Relaxed structures: ZnIn2TiO6

In ZnIn2TiO6, one O atom in 24 (3-fold site) was replaced by N, Cl or Se. All runs used one cell of 40 atoms, in which the atoms and the lattice relaxed.

ZnIn2TiO6 (R3), relaxed in r2SCAN:
{"group": "R3", "cell": {"a": 5.314, "c": 14.188}, "sites": [["In", "3a", 0, 0, 0.2557], ["In", "3a", 0, 0, 0.7555], ["O", "9b", 0.0002, 0.3691, 0.8167], ["O", "9b", 0.0157, 0.7179, 0.6442], ["Ti", "3a", 0, 0, 0.5425], ["Zn", "3a", 0, 0, 0.0286]]}

ZnIn2TiO6 (R3), relaxed in PBEsol:
{"group": "R3", "cell": {"a": 5.309, "c": 14.143}, "sites": [["In", "3a", 0, 0, 0.2566], ["In", "3a", 0, 0, 0.7561], ["O", "9b", 0.0007, 0.3708, 0.8162], ["O", "9b", 0.0175, 0.7194, 0.644], ["Ti", "3a", 0, 0, 0.5422], ["Zn", "3a", 0, 0, 0.0295]]}

N substituting for O (3-fold site) in ZnIn2TiO6 (R3), 1 in 24, spin-polarized, relaxed in r2SCAN:
40
Lattice="0.0139 6.1722 4.7536 -5.3011 -3.0705 4.7172 5.3236 -3.0671 4.744" pbc="T T T"
Zn 0.001 -0.001 0.398
O -0.964 -1.361 2.115
O 1.672 -0.182 2.146
O -0.698 1.549 2.139
Ti -2.631 -1.543 2.962
Ti 2.686 -1.535 2.972
Ti -0.002 3.076 2.975
In 0.02 0.002 3.632
O -1.825 -2.851 4.39
O 3.501 -2.829 4.42
O -4.195 -1.591 4.42
O -1.933 -0.156 4.395
O 3.374 -0.171 4.415
O 0.846 1.791 4.415
O -1.527 3.032 4.423
O 0.718 4.475 4.421
O 1.092 -1.611 4.473
Zn -2.615 1.543 5.125
Zn 2.667 1.53 5.144
Zn -0.024 -3.088 5.17
In -2.666 -1.523 5.987
In 2.667 -1.538 6.003
In 0.031 3.119 5.997
O 1.712 -3.243 6.866
N -0.736 -1.528 6.928
O -3.639 0.203 6.85
O 1.697 0.189 6.852
O -0.952 1.434 6.864
O 4.33 1.383 6.876
O -3.338 3.109 6.883
O 1.971 3.101 6.906
Ti 0.055 0.109 7.735
In -2.641 1.552 8.345
In 0.047 -3.04 8.365
In 2.689 1.576 8.387
O -1.515 -0.08 9.117
O 0.89 -1.264 9.177
O 0.733 1.408 9.18
In 0.039 -0.009 10.742
O -0.949 1.687 11.589

N substituting for O (3-fold site) in ZnIn2TiO6 (R3), 1 in 24, spin-polarized, relaxed in PBEsol:
40
Lattice="0.018 6.1367 4.7061 -5.3079 -3.0805 4.7014 5.3211 -3.0671 4.7241" pbc="T T T"
Zn 0.003 0.01 0.416
O -0.966 -1.358 2.107
O 1.667 -0.194 2.124
O -0.684 1.529 2.109
Ti -0.006 3.069 2.942
Ti -2.631 -1.551 2.956
Ti 2.681 -1.539 2.957
In 0.018 -0.006 3.631
O -1.826 -2.854 4.369
O 3.504 -2.825 4.399
O -4.191 -1.605 4.399
O 1.105 -1.626 4.439
O -1.943 -0.17 4.371
O 3.366 -0.176 4.388
O 0.854 1.783 4.378
O -1.524 3.004 4.379
O 0.712 4.45 4.379
Zn -2.613 1.527 5.121
Zn -0.036 -3.054 5.228
Zn 2.662 1.518 5.151
In 2.668 -1.552 5.988
In -2.659 -1.539 5.984
In 0.03 3.087 5.964
O 1.708 -3.264 6.829
N -0.69 -1.584 6.832
O -3.65 0.188 6.801
O 1.692 0.181 6.805
O -0.968 1.384 6.791
O 4.321 1.36 6.816
O -3.325 3.063 6.817
O 1.986 3.055 6.832
Ti 0.035 0.059 7.662
In 0.036 -3.054 8.345
In -2.644 1.515 8.308
In 2.663 1.546 8.362
O -1.516 -0.139 9.032
O 0.9 -1.273 9.109
O 0.694 1.402 9.12
In 0.041 -0.04 10.678
O -0.96 1.64 11.514

Cl substituting for O (3-fold site) in ZnIn2TiO6 (R3), 1 in 24, relaxed in r2SCAN:
40
Lattice="0.0723 6.165 4.8888 -5.3232 -3.1039 4.8365 5.5084 -3.127 5.0258" pbc="T T T"
Zn -0.133 -0.139 0.237
O -0.724 1.568 2.276
O 1.826 -0.16 2.352
Ti -2.622 -1.568 2.98
Ti 0.035 3.047 3.119
Ti 2.746 -1.564 3.169
In 0.032 -0.025 3.699
O 1.231 -1.563 4.622
O -1.947 -0.21 4.554
O 0.885 1.709 4.611
O -1.473 3.047 4.591
O 0.848 4.398 4.616
O 3.561 -2.888 4.732
O 3.533 -0.187 4.712
Zn 0.032 -3.054 4.841
In -2.884 -1.601 6.019
In 0.159 3.048 6.18
In 2.799 -1.561 6.282
Cl -0.571 -1.616 6.95
O -0.849 4.758 7.083
O -3.585 0.047 7.158
O -0.852 -4.612 7.301
O -0.691 1.467 7.332
O 2.072 3.084 7.27
O 1.941 -3.254 7.358
O 1.895 0.054 7.382
Ti 0.28 0.225 8.296
In -2.587 1.51 8.495
In 2.948 1.532 8.658
In 0.19 -3.243 8.807
O -1.777 3.285 9.376
O 1.208 -4.887 9.528
O -1.377 -0.031 9.503
O 0.934 -1.37 9.597
O 0.983 1.393 9.645
Zn -2.545 -1.543 9.771
Zn 2.843 -1.566 9.868
In 0.204 -0.058 11.232
O 2.186 -0.032 12.095
O -0.651 -1.743 12.184

Cl substituting for O (3-fold site) in ZnIn2TiO6 (R3), 1 in 24, relaxed in PBEsol:
40
Lattice="0.072 6.1577 4.8859 -5.3263 -3.1102 4.8467 5.4999 -3.1271 5.0275" pbc="T T T"
O -0.728 1.565 2.278
O 1.83 -0.164 2.36
Ti -2.623 -1.57 2.992
Ti 0.033 3.036 3.118
Ti 2.743 -1.566 3.17
In 0.028 -0.033 3.698
O -4.29 -1.761 4.509
O 1.235 -1.564 4.631
O -1.95 -0.22 4.564
O 0.878 1.71 4.609
O -1.474 3.039 4.592
O 0.844 4.386 4.618
O 3.554 -2.883 4.734
O 3.523 -0.195 4.713
Zn 0.026 -3.041 4.842
Zn -0.055 6.024 5.068
In -2.881 -1.607 6.04
In 0.154 3.041 6.188
In 2.792 -1.566 6.292
Cl -0.559 -1.621 6.957
O -0.862 4.739 7.092
O -3.596 0.036 7.175
O -0.862 -4.619 7.315
O -0.695 1.448 7.336
O 2.067 3.079 7.276
O 1.936 -3.257 7.372
O 1.867 0.037 7.394
Ti 0.274 0.231 8.318
In -2.593 1.502 8.5
In 2.938 1.524 8.66
In 0.181 -3.243 8.822
O -1.781 3.278 9.386
O -1.377 -0.053 9.495
O 0.926 -1.369 9.61
Zn -2.555 -1.555 9.731
O 0.968 1.394 9.659
Zn 2.836 -1.575 9.832
In 0.194 -0.076 11.251
O 2.172 -0.036 12.111
O -0.662 -1.762 12.199

Se substituting for O (3-fold site) in ZnIn2TiO6 (R3), 1 in 24, relaxed in r2SCAN:
40
Lattice="0.0937 6.1473 4.937 -5.3469 -3.1286 4.9036 5.4811 -3.098 5.0726" pbc="T T T"
O 1.78 -0.188 2.361
Ti -2.601 -1.589 3.041
Ti 2.702 -1.571 3.199
Ti 0.026 3.04 3.159
In 0.029 -0.039 3.709
O 1.242 -1.571 4.622
O -1.93 -0.216 4.572
O 0.89 1.702 4.646
O -1.461 3.045 4.659
O 0.874 4.391 4.663
O 3.53 -2.899 4.809
O 3.511 -0.2 4.795
Zn -0.022 -3.026 5.033
Zn -0.008 6.05 5.01
In -2.897 -1.62 6.118
In 0.182 3.05 6.231
In 2.765 -1.554 6.341
Se -0.575 -1.655 7.002
O -0.826 4.685 7.197
O -3.641 0.041 7.258
O 2.066 3.056 7.341
O 4.733 -1.527 7.407
O -0.677 1.483 7.4
O 1.986 -3.235 7.452
O 1.902 0.053 7.513
O 4.646 1.391 7.459
Ti 0.258 0.243 8.362
In -2.6 1.484 8.547
In 2.91 1.541 8.762
In 0.134 -3.204 8.869
O -1.812 3.235 9.441
O -1.397 -0.024 9.592
O 1.164 -4.798 9.674
Zn -2.547 -1.559 9.791
O 0.938 -1.359 9.757
O 0.948 1.397 9.766
Zn 2.838 -1.556 9.91
In 0.188 -0.089 11.338
O 2.131 -0.02 12.265
O -0.812 1.419 12.393

Se substituting for O (3-fold site) in ZnIn2TiO6 (R3), 1 in 24, relaxed in PBEsol:
40
Lattice="0.0922 6.1426 4.9443 -5.3497 -3.1302 4.9174 5.4667 -3.0913 5.0734" pbc="T T T"
O 1.779 -0.183 2.381
Ti -2.606 -1.588 3.06
Ti 2.7 -1.568 3.206
Ti 0.021 3.033 3.167
In 0.022 -0.044 3.713
O 1.242 -1.568 4.64
O -1.93 -0.225 4.59
O 0.878 1.707 4.651
O -1.463 3.045 4.672
O 0.873 4.382 4.668
O 3.517 -2.887 4.806
O 3.5 -0.205 4.794
Zn -0.03 -3.018 5.041
In -2.902 -1.625 6.146
In 0.176 3.053 6.247
In 2.756 -1.552 6.352
Se -0.567 -1.653 7.008
O -0.835 4.665 7.231
O -3.65 0.033 7.285
O 4.705 -1.52 7.425
O -0.684 1.479 7.408
O 2.047 3.062 7.364
O 1.978 -3.224 7.467
O 1.882 0.044 7.527
O 4.633 1.395 7.474
Ti 0.249 0.252 8.383
In -2.603 1.482 8.558
In 2.891 1.542 8.77
In 0.121 -3.189 8.883
O -1.822 3.23 9.469
O -1.402 -0.04 9.593
O 1.16 -4.782 9.683
Zn -2.562 -1.567 9.749
O 0.925 -1.351 9.774
O 0.932 1.399 9.789
Zn 2.826 -1.555 9.886
Zn 5.467 2.96 10.002
In 0.17 -0.093 11.359
O 2.103 -0.012 12.298
O -0.826 1.419 12.413
